Crystal record: BaCuSi2P3 (P21/m)

The starting structure is a calculated one from the Open Quantum Materials Database.

Method
r2SCAN: meta-GGA DFT (our DFT code), gave the structure
HSE06: hybrid DFT (our DFT code), at the r2SCAN geometry
PBEsol: plane-wave DFT (our DFT code), relaxed for itself

Computing times, on virtual CPUs of a shared AMD EPYC server
Method | k-points | One run
r2SCAN (our DFT code) | 6×3×4 | 85 s on 1 CPU
PBEsol (our DFT code) | 6×3×4 | 39 s on 1 CPU
MS2 (VASP) | 6×3×4 | not given
TASK (VASP) | 6×3×4 | not given
HSEsol (our DFT code) | 3×2×2 | 73 s on 1 CPU
HSE06 (our DFT code) | 3×2×2 | 68 s on 1 CPU
One run is the wall time to compute the 14-atom cell from scratch, at fixed geometry with those k-points, plus any analysis of its bands, orbitals and charges, which differs between methods.

The formation energy's elemental references include orthorhombic P.

Properties
Property | Method and value
Band gap (eV) | r2SCAN gives 0.77, HSE06 gives 1.13, PBEsol gives 0.24
Formation energy (eV/atom) | r2SCAN gives −0.585, PBEsol gives −0.514
Volume per atom (Å³) | r2SCAN gives 21.85, PBEsol gives 20.79
Mean static permittivity | r2SCAN gives 15.4
Bulk modulus (GPa) | PBEsol gives 46
Harmonic-mean electron mass (m_e) | r2SCAN gives 0.374

In r2SCAN the gap is indirect.

Stability
At 0 K, r2SCAN finds no imaginary vibration at the zone centre.

Structure
The crystal is monoclinic (P21/m). Its primitive cell in fractional coordinates:
a, b, c = 4.558, 10.197, 6.97 Å; α, β, γ = 90°, 109.21°, 90°
Si 0.2311 0.0591 0.5275
Si 0.7689 0.9409 0.4725
Si 0.7689 0.5591 0.4725
Si 0.2311 0.4409 0.5275
P 0.9148 0.75 0.3682
P 0.0852 0.25 0.6318
P 0.3784 0.054 0.2467
P 0.6216 0.946 0.7533
P 0.6216 0.554 0.7533
P 0.3784 0.446 0.2467
Cu 0.4141 0.75 0.5967
Cu 0.5859 0.25 0.4033
Ba 0.2211 0.75 0.0088
Ba 0.7789 0.25 0.9912